Relaxed structures: NbPd5Si

In NbPd5Si, a fraction x of the Nb atoms was replaced by Hf. Every composition used one cell of 21 atoms with 3 of these sites, and the atoms and the lattice relaxed.

NbPd5Si (Cmmm), relaxed in r2SCAN:
{"group": "Cmmm", "cell": {"a": 5.573, "b": 5.579, "c": 6.88}, "sites": [["Nb", "2a", 0, 0, 0], ["Pd", "2b", 0, 0.5, 0], ["Pd", "8m", 0.25, 0.25, 0.2888], ["Si", "2c", 0, 0.5, 0.5]]}

NbPd5Si (Cmmm), relaxed in PBEsol:
{"group": "Cmmm", "cell": {"a": 5.546, "b": 5.548, "c": 6.828}, "sites": [["Nb", "2a", 0, 0, 0], ["Pd", "2b", 0, 0.5, 0], ["Pd", "8m", 0.25, 0.25, 0.2881], ["Si", "2c", 0, 0.5, 0.5]]}

HfNb2Pd15Si3 (Cmmm), relaxed in PBEsol:
{"group": "Cmmm", "cell": {"a": 5.559, "b": 16.723, "c": 6.822}, "sites": [["Hf", "2a", 0, 0, 0], ["Nb", "4i", 0, 0.3333, 0], ["Pd", "2b", 0, 0.5, 0], ["Pd", "4i", 0, 0.1678, 0], ["Pd", "8m", 0.25, 0.25, 0.2882], ["Pd", "16r", 0.2475, 0.4156, 0.2889], ["Si", "2c", 0, 0.5, 0.5], ["Si", "4j", 0, 0.1665, 0.5]]}

Hf2NbPd15Si3 (Cmmm), relaxed in r2SCAN:
{"group": "Cmmm", "cell": {"a": 5.61, "b": 16.866, "c": 6.863}, "sites": [["Hf", "4i", 0, 0.1665, 0], ["Nb", "2b", 0, 0.5, 0], ["Pd", "2a", 0, 0, 0], ["Pd", "4i", 0, 0.3345, 0], ["Pd", "8m", 0.25, 0.25, 0.2901], ["Pd", "16r", 0.2477, 0.4176, 0.2896], ["Si", "2d", 0, 0, 0.5], ["Si", "4j", 0, 0.3333, 0.5]]}

Hf2NbPd15Si3 (Cmmm), relaxed in PBEsol:
{"group": "Cmmm", "cell": {"a": 5.58, "b": 16.774, "c": 6.817}, "sites": [["Hf", "4i", 0, 0.1666, 0], ["Nb", "2b", 0, 0.5, 0], ["Pd", "2a", 0, 0, 0], ["Pd", "4i", 0, 0.3345, 0], ["Pd", "8m", 0.25, 0.25, 0.2898], ["Pd", "16r", 0.2476, 0.4176, 0.2891], ["Si", "2d", 0, 0, 0.5], ["Si", "4j", 0, 0.3333, 0.5]]}

HfPd5Si (Cmmm), relaxed in r2SCAN:
{"group": "Cmmm", "cell": {"a": 5.628, "b": 5.632, "c": 6.866}, "sites": [["Hf", "2a", 0, 0, 0], ["Pd", "2b", 0, 0.5, 0], ["Pd", "8m", 0.25, 0.25, 0.2904], ["Si", "2c", 0, 0.5, 0.5]]}

HfPd5Si (Cmmm), relaxed in PBEsol:
{"group": "Cmmm", "cell": {"a": 5.598, "b": 5.6, "c": 6.822}, "sites": [["Hf", "2a", 0, 0, 0], ["Pd", "2b", 0, 0.5, 0], ["Pd", "8m", 0.25, 0.25, 0.2901], ["Si", "2c", 0, 0.5, 0.5]]}
